Computed properties of NbWRu2N4 (P2/m)

NbWRu2N4 was derived from NbWMo2N4 (P2/m; itself made from MoN by substitution) by replacing Mo by Ru.

Structure relaxed by PBE in the program VASP. Relaxed separately: the machine-learned potential PET-OMAD-S.

Computing times, on virtual CPUs of a shared server
Method | k-points | One run
PBE (VASP) | 7×12×6 | 2.4 min on 2 CPUs
PET-OMAD-S | n/a | under 1 s on 1 CPU
One run is the wall time to compute the 8-atom cell from scratch, at fixed geometry with those k-points, plus any analysis of its bands, orbitals and charges, which differs between methods.

A machine-learned potential finds that this structure, once disturbed, distorts and gains at least 20 meV per atom. The density of states is a broadened average over interpolated bands, and can be 20% or more from the value at the Fermi level itself.

{"space_group": "P2/m (No. 10)", "abc_angstrom": [4.901, 2.863, 5.782], "angles": [90, 90.37, 90], "sites": [["N", "2m", 0.3449, 0, 0.2443], ["N", "2n", 0.1682, 0.5, 0.7535], ["Nb", "1h", 0.5, 0.5, 0.5], ["Ru", "1a", 0, 0, 0], ["Ru", "1c", 0, 0, 0.5], ["W", "1e", 0.5, 0.5, 0]]}

Property | PBE | PET-OMAD-S
Formation energy (eV/atom) | −0.076 | −0.226
Volume per atom (Å³) | 10.14 | 9.81
Bulk modulus (GPa) | n/a | 334
Density of states at E_F (states/eV per atom) | 0.53 | n/a

It has no band gap in PBE.

At 0 K, PET-OMAD-S finds a vibration that is very soft or unstable.